Computed properties of Mg8In3 (C2/m)

The starting structure is a calculated one from the Alexandria database (agm005536518).

r2SCAN: meta-GGA DFT (VASP), gave the structure
PET-OMat-S: machine-learned potential, relaxed for itself

Computing times, on virtual CPUs of a shared Intel Xeon server
Method | k-points | One run
r2SCAN (VASP) | 8×8×3 | not given
r2SCAN (GPAW) | 8×8×3 | 7.1 min on 8 CPUs
TM (VASP) | 8×8×3 | not given
PET-OMat-S | n/a | under 1 s on 1 CPU
One run is the wall time to compute the 11-atom cell from scratch, at fixed geometry with those k-points, plus any analysis of its bands, orbitals and charges, which differs between methods.

The density of states is a broadened average over interpolated bands, and can be 20% or more from the value at the Fermi level itself.

The crystal is monoclinic (C2/m). Its primitive cell in POSCAR format:
Mg8In3
1.0
4.9521 -2.2332 -0.0241
4.9521 2.2332 -0.0241
-2.7993 0 11.1132
Mg In
8 3
Direct
0.179 0.179 0.2709
0.821 0.821 0.7291
0.2746 0.2746 0.9108
0.7254 0.7254 0.0892
0.3664 0.3664 0.5458
0.6336 0.6336 0.4542
0.4529 0.4529 0.1815
0.5471 0.5471 0.8185
0 0 0
0.0987 0.0987 0.6407
0.9013 0.9013 0.3593

Property | Method and value
Formation energy (eV/atom) | r2SCAN gives −0.095, PET-OMat-S gives −0.070
Volume per atom (Å³) | r2SCAN gives 22.32, PET-OMat-S gives 22.92
Bulk modulus (GPa) | PET-OMat-S gives 38
Density of states within 0.4 eV of E_F (states/eV per atom) | r2SCAN gives 0.38

It has no band gap in r2SCAN.

At 0 K, PET-OMat-S finds no imaginary vibration in a supercell of 44 atoms.